Trigonal Nb2Mo2Se6TeS from first principles

This crystal was derived from WMoSe3Te (P3m1; itself made from WSe2 by substitution) by replacing W by Nb, then replacing 50% of the Te by S in an ordered pattern. Its cell repeats the parent's along one axis only, so it is a superlattice, whose gap and energy can be far from those of a well-mixed alloy.

How was it computed?
Structure relaxed by PBE+D3(BJ) in the program GPAW.

Computing times, on virtual CPUs of a shared server
Method | k-points | One run
PBE+D3(BJ) (GPAW) | 12×12×1 | 95 s on 8 CPUs
One run is the wall time to compute the 12-atom cell from scratch, at fixed geometry with those k-points, plus any analysis of its bands, orbitals and charges, which differs between methods.

The density of states is a broadened average over interpolated bands, and can be 20% or more from the value at the Fermi level itself. The formation energy's elemental references include the S8 molecule.

Where are the atoms?
The crystal is trigonal (P3m1). Its primitive cell in extended XYZ format, in Å:
12
Lattice="3.3488 0 0 -1.6744 2.9001 0 0 0 25.3874" pbc="T T T"
Se 1.674 0.967 10.996
Se 1.674 0.967 23.995
Se 0 0 4.741
Se 0 0 17.78
Se 1.674 0.967 7.699
Se 1.674 0.967 20.702
Mo 0 0 9.348
Mo 0 0 22.345
S 0 0 1.494
Te 0 0 14.109
Nb 1.674 0.967 3.014
Nb 1.674 0.967 16.1

What does the calculation predict?
Method | Formation energy (eV/atom) | Volume per atom (Å³) | Density of states within 0.4 eV of E_F (states/eV per atom)
PBE+D3(BJ) | −0.737 | 20.55 | 0.45

It has no band gap in PBE+D3(BJ).